Relaxed structures: AlCl3

In a sheet of AlCl3, a fraction x of the Cl atoms was replaced by F. Every composition used one cell of 8 atoms with 6 of these sites, and the atoms and the in-plane lattice relaxed.

A sheet of AlCl3, relaxed in PBE (our DFT code):
8
Lattice="6.0275 -0.0018 0 -3.0122 5.2209 0 0 0 15.6787" pbc="T T F"
Cl 2.601 0.714 6.501
Cl -0.681 2.61 6.501
Cl 2.603 4.505 6.501
Al 4.521 0.869 7.839
Al -1.506 4.35 7.839
Cl 0.413 0.714 9.178
Cl 3.696 2.609 9.178
Cl 0.414 4.505 9.178

A sheet of AlCl3, relaxed in LDA (GPAW):
8
Lattice="5.839 -0.0017 0 -2.918 5.0576 0 0 0 15.6787" pbc="T T F"
Cl 2.496 0.733 6.519
Cl -0.611 2.529 6.519
Cl 2.497 4.322 6.519
Al 4.38 0.842 7.839
Al -1.459 4.214 7.839
Cl 0.424 0.734 9.16
Cl 3.532 2.527 9.16
Cl 0.425 4.323 9.16

A sheet of AlCl3, relaxed in PW91 (SIESTA):
8
Lattice="6.0225 -0.0018 0 -3.0097 5.2165 0 0 0 15.6787" pbc="T T F"
Cl 2.588 0.733 6.488
Cl -0.657 2.608 6.488
Cl 2.589 4.481 6.488
Al 4.517 0.868 7.839
Al -1.504 4.347 7.839
Cl 0.424 0.734 9.191
Cl 3.67 2.607 9.191
Cl 0.425 4.482 9.191

A sheet of Al2Cl5F, relaxed in PBE (our DFT code):
8
Lattice="5.7671 -0.1474 0 -3.0083 5.214 0 0 0 15.5794" pbc="T T F"
Cl -0.807 2.63 6.348
Cl 2.39 4.475 6.348
F 2.616 0.389 6.872
Al 4.236 0.745 7.747
Al -1.511 4.379 7.747
Cl 0.431 0.793 9.033
Cl 3.36 2.483 9.033
Cl 0.319 4.372 9.189

A sheet of Al2Cl5F, relaxed in LDA (GPAW):
8
Lattice="5.6081 -0.1368 0 -2.9197 5.0605 0 0 0 15.5794" pbc="T T F"
Cl -0.742 2.554 6.371
Cl 2.309 4.314 6.371
F 2.532 0.404 6.879
Al 4.123 0.732 7.749
Al -1.469 4.251 7.749
Cl 0.437 0.809 9.017
Cl 3.229 2.42 9.017
Cl 0.335 4.21 9.163

A sheet of Al2Cl5F, relaxed in r2SCAN (our DFT code):
8
Lattice="5.7071 -0.1472 0 -2.9781 5.1617 0 0 0 15.5794" pbc="T T F"
Cl -0.786 2.605 6.359
Cl 2.356 4.418 6.359
F 2.587 0.388 6.889
Al 4.19 0.737 7.747
Al -1.495 4.337 7.747
Cl 0.432 0.799 9.018
Cl 3.31 2.459 9.018
Cl 0.322 4.315 9.179

A sheet of Al2Cl5F, relaxed in PW91 (SIESTA):
8
Lattice="5.7772 -0.1407 0 -3.0075 5.2126 0 0 0 15.5794" pbc="T T F"
Cl -0.783 2.63 6.339
Cl 2.388 4.46 6.339
F 2.612 0.409 6.85
Al 4.25 0.753 7.748
Al -1.513 4.376 7.748
Cl 0.441 0.81 9.05
Cl 3.352 2.489 9.05
Cl 0.332 4.361 9.194

A sheet of AlF3, relaxed in PBE (our DFT code):
8
Lattice="4.937 -0.0014 0 -2.4673 4.2763 0 0 0 15.1216" pbc="T T F"
F 2.168 0.52 6.566
F -0.633 2.138 6.566
F 2.169 3.754 6.566
Al 3.703 0.712 7.561
Al -1.233 3.563 7.561
F 0.301 0.52 8.556
F 3.102 2.137 8.556
F 0.302 3.755 8.556

A sheet of AlF3, relaxed in LDA (GPAW):
8
Lattice="4.8072 -0.0014 0 -2.4024 4.1639 0 0 0 15.1216" pbc="T T F"
F 2.097 0.531 6.578
F -0.587 2.082 6.578
F 2.098 3.631 6.578
Al 3.606 0.693 7.561
Al -1.201 3.47 7.561
F 0.307 0.532 8.544
F 2.992 2.081 8.544
F 0.308 3.631 8.544

A sheet of AlF3, relaxed in r2SCAN (our DFT code):
8
Lattice="4.8573 -0.0014 0 -2.4274 4.2072 0 0 0 15.1216" pbc="T T F"
F 2.126 0.524 6.581
F -0.608 2.103 6.581
F 2.127 3.681 6.581
Al 3.643 0.7 7.561
Al -1.213 3.506 7.561
F 0.303 0.525 8.541
F 3.038 2.102 8.541
F 0.304 3.682 8.541

A sheet of AlF3, relaxed in PW91 (SIESTA):
8
Lattice="4.9535 -0.0014 0 -2.4755 4.2906 0 0 0 15.1216" pbc="T T F"
F 2.169 0.533 6.554
F -0.621 2.145 6.554
F 2.17 3.755 6.554
Al 3.715 0.714 7.561
Al -1.237 3.575 7.561
F 0.308 0.534 8.568
F 3.099 2.144 8.568
F 0.309 3.756 8.568
